Relaxed structures: LaInO3

In LaInO3, a fraction x of the In atoms was replaced by Ga. Every composition used one cell of 10 atoms with 2 of these sites, and the atoms and the lattice relaxed.

LaInO3 (Imma), unstable to distortion according to a learned potential, relaxed in HSE06 (VASP):
{"group": "Imma", "cell": {"a": 5.814, "b": 8.379, "c": 5.789}, "sites": [["In", "4a", 0, 0, 0], ["La", "4e", 0, 0.25, 0.4766], ["O", "4e", 0, 0.25, 0.8782], ["O", "8g", 0.25, 0.0715, 0.25]]}

LaInO3 (Imma), unstable to distortion according to a learned potential, relaxed in PBEsol (Quantum ESPRESSO):
{"group": "Imma", "cell": {"a": 5.781, "b": 8.331, "c": 5.789}, "sites": [["In", "4a", 0, 0, 0], ["La", "4e", 0, 0.25, 0.5225], ["O", "4e", 0, 0.25, 0.1207], ["O", "8g", 0.25, 0.0717, 0.75]]}

LaInO3 (Imma), unstable to distortion according to a learned potential, relaxed in r2SCAN (VASP):
{"group": "Imma", "cell": {"a": 5.822, "b": 8.369, "c": 5.816}, "sites": [["In", "4a", 0, 0, 0], ["La", "4e", 0, 0.25, 0.4783], ["O", "4e", 0, 0.25, 0.8794], ["O", "8g", 0.25, 0.0706, 0.25]]}

La2InGaO6 (C2/m), unstable to distortion according to a learned potential, relaxed in PBEsol (Quantum ESPRESSO):
{"group": "C2/m", "cell": {"a": 9.748, "b": 5.611, "c": 5.681, "beta": 124.51}, "sites": [["Ga", "2d", 0, 0.5, 0.5], ["In", "2a", 0, 0, 0], ["La", "4i", 0.2476, 0, 0.7326], ["O", "4i", 0.2401, 0.5, 0.8422], ["O", "8j", 0.0591, 0.257, 0.3207]]}

La2InGaO6 (C2/m), unstable to distortion according to a learned potential, relaxed in r2SCAN (VASP):
{"group": "C2/m", "cell": {"a": 9.793, "b": 5.644, "c": 5.699, "beta": 124.57}, "sites": [["Ga", "2d", 0, 0.5, 0.5], ["In", "2a", 0, 0, 0], ["La", "4i", 0.2478, 0, 0.7337], ["O", "4i", 0.2397, 0.5, 0.8404], ["O", "8j", 0.0575, 0.2576, 0.3194]]}

LaGaO3 (Imma), relaxed in HSE06 (VASP):
{"group": "Imma", "cell": {"a": 5.48, "b": 7.765, "c": 5.534}, "sites": [["Ga", "4a", 0, 0, 0], ["La", "4e", 0, 0.25, 0.5073], ["O", "4e", 0, 0.25, 0.0774], ["O", "8g", 0.25, 0.0425, 0.75]]}
